Relaxed structures: HfZrC2

One point defect at a time was put into HfZrC2: Zr vacancy; Hf vacancy; Zr-on-Hf antisite. The perfect cell has 32 atoms. Its lattice was held, and the atoms relaxed.

A neutral Zr vacancy in HfZrC2 (P4/mmm), 32-atom cell, relaxed in PBEsol (VASP):
{"group": "I4/mmm", "cell": {"a": 9.276, "c": 9.277}, "sites": [["C", "4d", 0, 0.5, 0.25], ["C", "4e", 0, 0, 0.2586], ["C", "8f", 0.25, 0.25, 0.25], ["C", "8i", 0, 0.2593, 0], ["C", "8j", 0, 0.2499, 0.5], ["Hf", "16n", 0, 0.2482, 0.2483], ["Zr", "2b", 0, 0, 0.5], ["Zr", "4c", 0, 0.5, 0], ["Zr", "8h", 0.2481, 0.2481, 0]]}

A neutral Hf vacancy in HfZrC2 (P4/mmm), 32-atom cell, relaxed in PBEsol (VASP):
{"group": "I4/mmm", "cell": {"a": 9.276, "c": 9.277}, "sites": [["C", "4d", 0, 0.5, 0.25], ["C", "4e", 0, 0, 0.262], ["C", "8f", 0.25, 0.25, 0.25], ["C", "8i", 0, 0.2612, 0], ["C", "8j", 0, 0.2501, 0.5], ["Hf", "2b", 0, 0, 0.5], ["Hf", "4c", 0, 0.5, 0], ["Hf", "8h", 0.2484, 0.2484, 0], ["Zr", "16n", 0, 0.2482, 0.2482]]}

A neutral Zr-on-Hf antisite in HfZrC2 (P4/mmm), 32-atom cell, relaxed in PBEsol (VASP):
{"group": "I4/mmm", "cell": {"a": 9.276, "c": 9.277}, "sites": [["C", "4d", 0, 0.5, 0.25], ["C", "4e", 0, 0, 0.2514], ["C", "8f", 0.25, 0.25, 0.25], ["C", "8i", 0, 0.2514, 0], ["C", "8j", 0, 0.25, 0.5], ["Hf", "2b", 0, 0, 0.5], ["Hf", "4c", 0, 0.5, 0], ["Hf", "8h", 0.2498, 0.2498, 0.5], ["Zr", "2a", 0, 0, 0], ["Zr", "16n", 0, 0.2502, 0.2502]]}
